Relaxed structures: Sc3Sb2Te

The Sb and Te atoms of Sc3Sb2Te were arranged in different patterns on the sites that they share. All patterns used one cell of 12 atoms with 6 of these sites, and the atoms and the lattice relaxed.

Sc3Sb2Te (C2/m), Immm order, relaxed in r2SCAN (VASP):
{"group": "C2/m", "cell": {"a": 7.207, "b": 12.523, "c": 4.166, "beta": 125.3}, "sites": [["Sb", "4h", 0, 0.1647, 0.5], ["Sc", "2a", 0, 0, 0], ["Sc", "4g", 0, 0.3263, 0], ["Te", "2d", 0, 0.5, 0.5]]}

Sc3Sb2Te (C2/m), C2/m order, relaxed in PBEsol (VASP) (doubtful: it relaxed to a cell whose proportions differ from the given one's by over 8%):
{"group": "C2/m", "cell": {"a": 7.108, "b": 12.339, "c": 7.113, "beta": 109.43}, "sites": [["Sb", "2a", 0, 0, 0], ["Sb", "2d", 0, 0.5, 0.5], ["Sb", "4g", 0, 0.331, 0], ["Sc", "4i", 0.2415, 0.5, 0.2423], ["Sc", "8j", 0.249, 0.336, 0.7552], ["Te", "4h", 0, 0.1659, 0.5]]}
